Computed properties of Y2Pt10AlGa3 (Amm2)

This crystal was derived from YPt5Al2 (I4/mmm) by replacing 75% of the Al by Ga in an ordered pattern.

How was it computed?
We optimised the atoms and lattice with plane-wave r2SCAN in VASP, keeping the symmetry. For comparison we relaxed it with the machine-learned potential PET-OMAD-S.

Computing times, on virtual CPUs of a shared Intel Xeon server
Method | k-points | One run
r2SCAN (VASP) | 6×5×6 | not given
r2SCAN (GPAW) | 6×5×6 | 6.4 min on 8 CPUs
PET-OMAD-S | n/a | under 1 s on 1 CPU
One run is the wall time to compute the 16-atom cell from scratch, at fixed geometry with those k-points, plus any analysis of its bands, orbitals and charges, which differs between methods.

The density of states is a broadened average over interpolated bands, and can be 20% or more from the value at the Fermi level itself.

What does the calculation predict?
Formation energy (eV/atom): r2SCAN gives −0.954, PET-OMAD-S gives −0.887
Volume per atom (Å³): r2SCAN gives 15.95, PET-OMAD-S gives 15.63
Bulk modulus (GPa): PET-OMAD-S gives 181
Density of states within 0.4 eV of E_F (states/eV per atom): r2SCAN gives 0.24

It has no band gap in r2SCAN, and the states at the Fermi level are mainly Pt d.

What is known of its stability?
At 0 K, PET-OMAD-S finds no imaginary vibration in a supercell of 64 atoms.

Where are the atoms?
The crystal is orthorhombic, Amm2 (No. 38), with a = 5.811 Å, b = 5.811 Å, c = 15.114 Å. Its sites are Ga 2a (0, 0, 0.7469), 2b (1/2, 0, 0.2466), 2b (1/2, 0, 0.7537); Al 2a (0, 0, 0.2526); Y 2a (0, 0, 0), 2b (1/2, 0, 0.4997); Pt 2a (0, 0, 0.5001), 2b (1/2, 0, 0.0007), 8f (0.249, 0.249, 0.3574), 8f (0.249, 0.249, 0.1425).